Relaxed structures: NbMo2Pt4Al4

One point defect at a time was put into NbMo2Pt4Al4: Mo vacancy (next to 6 Al and 6 Pt); Pt vacancy (next to 2 Al, 2 Mo, 2 Nb and 6 Pt). The perfect cell has 33 atoms. Its lattice was held, and the atoms relaxed.

NbMo2Pt4Al4 (Cm), relaxed in r2SCAN:
{"group": "Cm", "cell": {"a": 9.265, "b": 3.875, "c": 9.511, "beta": 102.35}, "sites": [["Al", "2a", 0.1759, 0, 0.2757], ["Al", "2a", 0.2176, 0.5, 0.0846], ["Al", "2a", 0.3741, 0, 0.5498], ["Al", "2a", 0.4542, 0, 0.1866], ["Mo", "2a", 0.4016, 0.5, 0.3585], ["Mo", "2a", 0.494, 0.5, 0.0109], ["Nb", "2a", 0.1013, 0, 0.635], ["Pt", "2a", 0.0474, 0.5, 0.8173], ["Pt", "2a", 0.1347, 0.5, 0.4436], ["Pt", "2a", 0.2733, 0, 0.9246], ["Pt", "2a", 0.3261, 0.5, 0.7135]]}

NbMo2Pt4Al4 (Cm), relaxed in PBEsol:
{"group": "Cm", "cell": {"a": 9.172, "b": 3.868, "c": 9.508, "beta": 102.49}, "sites": [["Al", "2a", 0.1772, 0, 0.2753], ["Al", "2a", 0.218, 0.5, 0.0837], ["Al", "2a", 0.3734, 0, 0.5499], ["Al", "2a", 0.4547, 0, 0.1859], ["Mo", "2a", 0.4031, 0.5, 0.3582], ["Mo", "2a", 0.4937, 0.5, 0.0096], ["Nb", "2a", 0.1006, 0, 0.6351], ["Pt", "2a", 0.0457, 0.5, 0.8173], ["Pt", "2a", 0.1366, 0.5, 0.4453], ["Pt", "2a", 0.2728, 0, 0.9229], ["Pt", "2a", 0.3242, 0.5, 0.7168]]}

A neutral Mo vacancy (next to 6 Al and 6 Pt) in NbMo2Pt4Al4 (Cm), 33-atom cell, relaxed in r2SCAN:
32
Lattice="4.6324 5.813 -0.027 -4.6324 5.813 0.027 -1.9791 0 9.3024" pbc="T T T"
Pt -2.699 3.842 0.701
Pt 1.929 5.813 0.71
Pt -2.699 7.784 0.701
Pt -0.747 1.877 1.66
Pt -0.902 5.813 1.707
Pt -0.747 9.75 1.66
Pt 1.032 3.881 2.623
Pt 1.032 7.745 2.623
Pt -3.571 5.813 2.751
Nb -1.642 3.804 3.339
Nb 2.972 5.813 3.337
Nb -1.642 7.822 3.339
Al 0.21 5.813 4.141
Al 0.321 1.926 4.207
Al 0.321 9.7 4.207
Pt -2.332 1.975 5.157
Pt -2.283 5.813 5.176
Pt -2.332 9.651 5.157
Mo -0.328 3.826 5.992
Mo -5 5.813 5.995
Mo -0.328 7.8 5.992
Al 1.546 5.813 6.563
Al -3.051 3.896 6.768
Al -3.051 7.73 6.768
Al -1.16 5.813 7.557
Al -1.189 1.866 7.667
Al -1.189 9.76 7.667
Al 0.782 3.877 8.548
Al 0.782 7.749 8.548
Al -3.929 5.813 8.581
Mo -1.912 3.896 9.193
Mo -1.912 7.73 9.193

A neutral Mo vacancy (next to 6 Al and 6 Pt) in NbMo2Pt4Al4 (Cm), 33-atom cell, relaxed in PBEsol:
32
Lattice="4.5857 5.8017 -0.0375 -4.5857 5.8017 0.0375 -1.9803 0 9.2992" pbc="T T T"
Pt -2.662 3.835 0.726
Pt 1.892 5.802 0.725
Pt -2.662 7.769 0.726
Pt -0.738 1.873 1.659
Pt -0.87 5.802 1.706
Pt -0.738 9.731 1.659
Pt 1.033 3.867 2.593
Pt 1.033 7.736 2.593
Pt -3.516 5.802 2.724
Nb -1.628 3.802 3.34
Nb 2.937 5.802 3.322
Nb -1.628 7.801 3.34
Al 0.214 5.802 4.148
Al 0.309 1.918 4.195
Al 0.309 9.686 4.195
Pt -2.338 1.962 5.136
Pt -2.338 9.641 5.136
Pt -2.283 5.802 5.164
Mo -0.354 3.807 5.995
Mo -4.975 5.802 6.004
Mo -0.354 7.796 5.995
Al 1.5 5.802 6.575
Al -3.044 3.882 6.771
Al -3.044 7.721 6.771
Al -1.173 5.802 7.557
Al -1.2 1.854 7.671
Al -1.2 9.75 7.671
Al 0.755 3.88 8.545
Al 0.755 7.723 8.545
Al -3.906 5.802 8.591
Mo -1.912 3.878 9.199
Mo -1.912 7.725 9.199

A neutral Pt vacancy (next to 2 Al, 2 Mo, 2 Nb and 6 Pt) in NbMo2Pt4Al4 (Cm), 33-atom cell, relaxed in r2SCAN:
32
Lattice="4.6324 5.813 -0.027 -4.6324 5.813 0.027 -1.9791 0 9.3024" pbc="T T T"
Pt 1.969 5.813 0.729
Pt -2.712 3.909 0.761
Pt -2.712 7.717 0.761
Pt -0.801 1.98 1.695
Pt -0.801 9.647 1.695
Pt 1.017 3.969 2.608
Pt -3.58 5.813 2.636
Pt 1.017 7.657 2.608
Nb -1.624 3.948 3.338
Nb -1.624 7.678 3.338
Nb 2.989 5.813 3.361
Al 0.301 1.977 4.168
Al 0.346 5.813 4.247
Al 0.301 9.649 4.168
Pt -2.34 1.987 5.131
Pt -2.345 5.813 5.145
Pt -2.34 9.639 5.131
Mo -0.367 3.88 5.98
Mo -4.984 5.813 5.984
Mo -0.367 7.746 5.98
Al 1.593 5.813 6.717
Al -3.08 3.886 6.759
Al -3.08 7.74 6.759
Al -1.209 1.964 7.589
Al -1.202 5.813 7.569
Al -1.209 9.662 7.589
Al 0.784 3.86 8.524
Al 0.784 7.766 8.524
Al -3.823 5.813 8.579
Mo -1.934 3.961 9.226
Mo -6.51 5.813 9.245
Mo -1.934 7.665 9.226

A neutral Pt vacancy (next to 2 Al, 2 Mo, 2 Nb and 6 Pt) in NbMo2Pt4Al4 (Cm), 33-atom cell, relaxed in PBEsol:
32
Lattice="4.5857 5.8017 -0.0375 -4.5857 5.8017 0.0375 -1.9803 0 9.2992" pbc="T T T"
Pt 1.954 5.802 0.74
Pt -2.69 3.894 0.774
Pt -2.69 7.709 0.774
Pt -0.782 1.975 1.697
Pt -0.782 9.628 1.697
Pt 1.043 3.945 2.577
Pt -3.539 5.802 2.613
Pt 1.043 7.658 2.577
Nb -1.605 3.958 3.33
Nb -1.605 7.645 3.33
Nb 2.963 5.802 3.358
Al 0.293 1.982 4.168
Al 0.335 5.802 4.21
Al 0.293 9.621 4.168
Pt -2.333 1.991 5.121
Pt -2.365 5.802 5.135
Pt -2.333 9.613 5.121
Mo -0.395 3.896 5.973
Mo -4.957 5.802 6.003
Mo -0.395 7.708 5.973
Al 1.554 5.802 6.699
Al -3.082 3.874 6.77
Al -3.082 7.729 6.77
Al -1.217 1.966 7.588
Al -1.211 5.802 7.582
Al -1.217 9.637 7.588
Al 0.753 3.858 8.52
Al 0.753 7.746 8.52
Al -3.812 5.802 8.595
Mo -1.936 3.954 9.245
Mo -1.936 7.65 9.245
Mo -6.469 5.802 9.256
